Relaxed structures: SnSSe

The amount of P in SnSSe was varied, by putting it in place of one Se atom (site 1 of 5) in cells of 45 and 15 atoms. In each cell the atoms and the lattice relaxed.

SnSSe (P3m1), relaxed in r2SCAN+D3(BJ) (VASP):
{"group": "P3m1", "cell": {"a": 3.743, "c": 30.408}, "sites": [["S", "1a", 0, 0, 0.1514], ["S", "1a", 0, 0, 0.7517], ["S", "1c", "2/3", "1/3", 0.2456], ["S", "1c", "2/3", "1/3", 0.6546], ["S", "1c", "2/3", "1/3", 0.8459], ["Se", "1a", 0, 0, 0.346], ["Se", "1a", 0, 0, 0.5547], ["Se", "1a", 0, 0, 0.946], ["Se", "1c", "2/3", "1/3", 0.0513], ["Se", "1c", "2/3", "1/3", 0.4513], ["Sn", "1b", "1/3", "2/3", 0.1985], ["Sn", "1b", "1/3", "2/3", 0.3986], ["Sn", "1b", "1/3", "2/3", 0.6072], ["Sn", "1b", "1/3", "2/3", 0.7987], ["Sn", "1b", "1/3", "2/3", 0.9986]]}

SnSSe (P3m1), relaxed in rev-vdW-DF2 (VASP):
{"group": "P3m1", "cell": {"a": 3.776, "c": 29.891}, "sites": [["S", "1a", 0, 0, 0.15], ["S", "1a", 0, 0, 0.7498], ["S", "1c", "2/3", "1/3", 0.2473], ["S", "1c", "2/3", "1/3", 0.6564], ["S", "1c", "2/3", "1/3", 0.8471], ["Se", "1a", 0, 0, 0.3444], ["Se", "1a", 0, 0, 0.5533], ["Se", "1a", 0, 0, 0.9441], ["Se", "1c", "2/3", "1/3", 0.0529], ["Se", "1c", "2/3", "1/3", 0.4532], ["Sn", "1b", "1/3", "2/3", 0.1986], ["Sn", "1b", "1/3", "2/3", 0.3987], ["Sn", "1b", "1/3", "2/3", 0.6075], ["Sn", "1b", "1/3", "2/3", 0.7984], ["Sn", "1b", "1/3", "2/3", 0.9985]]}

SnSSe (P3m1), relaxed in LDA (CP2K):
{"group": "P3m1", "cell": {"a": 3.724, "c": 28.753}, "sites": [["S", "1a", 0, 0, 0.1482], ["S", "1a", 0, 0, 0.7481], ["S", "1c", "2/3", "1/3", 0.2479], ["S", "1c", "2/3", "1/3", 0.6597], ["S", "1c", "2/3", "1/3", 0.8477], ["Se", "1a", 0, 0, 0.3426], ["Se", "1a", 0, 0, 0.5545], ["Se", "1a", 0, 0, 0.9429], ["Se", "1c", "2/3", "1/3", 0.0535], ["Se", "1c", "2/3", "1/3", 0.4533], ["Sn", "1b", "1/3", "2/3", 0.198], ["Sn", "1b", "1/3", "2/3", 0.3979], ["Sn", "1b", "1/3", "2/3", 0.6096], ["Sn", "1b", "1/3", "2/3", 0.7978], ["Sn", "1b", "1/3", "2/3", 0.9982]]}

P substituting for Se (site 1 of 5) in SnSSe (P3m1), 6.67% P, spin-polarized, relaxed in r2SCAN+D3(BJ) (VASP):
{"group": "P31m", "cell": {"a": 6.46, "c": 30.534}, "sites": [["P", "1a", 0, 0, 0.9501], ["S", "1a", 0, 0, 0.1545], ["S", "1a", 0, 0, 0.3458], ["S", "1a", 0, 0, 0.7539], ["S", "2b", "1/3", "2/3", 0.1547], ["S", "2b", "1/3", "2/3", 0.3458], ["S", "2b", "1/3", "2/3", 0.7538], ["S", "3c", 0, 0.333, 0.2488], ["S", "3c", 0, 0.3332, 0.8481], ["Se", "1a", 0, 0, 0.5485], ["Se", "2b", "1/3", "2/3", 0.5485], ["Se", "2b", "1/3", "2/3", 0.9476], ["Se", "3c", 0, 0.3333, 0.6536], ["Se", "3c", 0, 0.3333, 0.4455], ["Se", "3c", 0, 0.3425, 0.0547], ["Sn", "3c", 0, 0.6666, 0.801], ["Sn", "3c", 0, 0.6666, 0.2018], ["Sn", "3c", 0, 0.6667, 0.3932], ["Sn", "3c", 0, 0.6667, 0.6011], ["Sn", "3c", 0, 0.6761, 0.001]]}

P substituting for Se (site 1 of 5) in SnSSe (P3m1), 6.67% P, spin-polarized, relaxed in rev-vdW-DF2 (VASP):
{"group": "P31m", "cell": {"a": 6.516, "c": 30.002}, "sites": [["P", "1a", 0, 0, 0.9485], ["S", "1a", 0, 0, 0.1526], ["S", "1a", 0, 0, 0.3437], ["S", "1a", 0, 0, 0.7527], ["S", "2b", "1/3", "2/3", 0.153], ["S", "2b", "1/3", "2/3", 0.3437], ["S", "2b", "1/3", "2/3", 0.7527], ["S", "3c", 0, 0.3329, 0.2501], ["S", "3c", 0, 0.3329, 0.8501], ["Se", "1a", 0, 0, 0.547], ["Se", "2b", "1/3", "2/3", 0.547], ["Se", "2b", "1/3", "2/3", 0.9457], ["Se", "3c", 0, 0.3333, 0.6557], ["Se", "3c", 0, 0.3333, 0.4468], ["Se", "3c", 0, 0.343, 0.0564], ["Sn", "3c", 0, 0.6666, 0.8015], ["Sn", "3c", 0, 0.6667, 0.2016], ["Sn", "3c", 0, "2/3", 0.3926], ["Sn", "3c", 0, 0.6667, 0.6014], ["Sn", "3c", 0, 0.6762, 0.0009]]}

P substituting for Se (site 1 of 5) in SnSSe (P3m1), 6.67% P, spin-polarized, relaxed in LDA (CP2K) (doubtful):
{"group": "P31m", "cell": {"a": 6.479, "c": 27.952}, "sites": [["P", "1a", 0, 0, 0.9448], ["S", "1a", 0, 0, 0.1462], ["S", "1a", 0, 0, 0.3377], ["S", "1a", 0, 0, 0.7577], ["S", "2b", "1/3", "2/3", 0.1461], ["S", "2b", "1/3", "2/3", 0.3377], ["S", "2b", "1/3", "2/3", 0.7585], ["S", "3c", 0, 0.3287, 0.8609], ["S", "3c", 0, 0.3333, 0.2484], ["Se", "1a", 0, 0, 0.5482], ["Se", "2b", "1/3", "2/3", 0.5481], ["Se", "2b", "1/3", "2/3", 0.9409], ["Se", "3c", 0, 0.3333, 0.4456], ["Se", "3c", 0, 0.3336, 0.6617], ["Se", "3c", 0, 0.34, 0.0539], ["Sn", "3c", 0, 0.6665, 0.605], ["Sn", "3c", 0, 0.6666, 0.389], ["Sn", "3c", 0, 0.667, 0.1973], ["Sn", "3c", 0, 0.668, 0.8094], ["Sn", "3c", 0, 0.6727, 0.9964]]}

P substituting for Se (site 1 of 5) in SnSSe (P3m1), 20% P, relaxed in r2SCAN+D3(BJ) (VASP):
15
Lattice="3.8048 0.0208 0.0646 -1.8844 3.2638 0 0.4685 0.2705 28.9605" pbc="T T T"
Sn -0.265 2.036 0.434
P 1.496 0.877 1.96
S 0.403 0.246 3.613
Sn 0.335 2.383 5.422
S 2.286 1.333 6.842
Se 0.398 0.243 9.778
Sn 0.384 2.411 11.385
Se 2.257 1.316 12.993
Se 0.305 0.189 16.048
Sn 0.292 2.358 17.647
S 2.163 1.262 19.092
S 2.134 3.421 22.028
Sn 0.2 2.304 23.397
S 2.068 1.207 24.838
Se 2.04 3.367 27.856

P substituting for Se (site 1 of 5) in SnSSe (P3m1), 20% P, relaxed in rev-vdW-DF2 (VASP):
15
Lattice="3.8427 0.0188 0.0387 -1.905 3.2996 0 0.285 0.1646 28.477" pbc="T T T"
Sn -0.139 2.133 0.298
P 1.594 0.934 2.003
S 0.263 0.165 3.382
Sn 0.189 2.322 5.446
S 2.153 1.256 6.869
Se 0.227 0.144 9.601
Sn 0.224 2.342 11.228
Se 2.127 1.241 12.855
Se 0.189 0.122 15.745
Sn 0.188 2.322 17.36
S 2.09 1.22 18.819
S 2.079 3.413 21.557
Sn 0.136 2.291 22.96
S 2.031 1.186 24.422
Se 1.98 3.356 27.22

P substituting for Se (site 1 of 5) in SnSSe (P3m1), 20% P, relaxed in LDA (CP2K):
15
Lattice="3.7769 0.0076 0.0368 -1.8819 3.2595 0 0.2821 0.1629 27.2689" pbc="T T T"
Sn -0.139 2.106 0.282
P 1.579 0.925 1.867
S 0.259 0.163 3.309
Sn 0.161 2.279 5.146
S 2.109 1.23 6.548
Se 0.239 0.151 9.136
Sn 0.225 2.316 10.731
Se 2.097 1.224 12.324
Se 0.183 0.119 15.11
Sn 0.174 2.287 16.69
S 2.047 1.195 18.13
S 2.028 3.357 20.595
Sn 0.121 2.256 21.982
S 1.986 1.16 23.425
Se 1.944 3.309 26.013
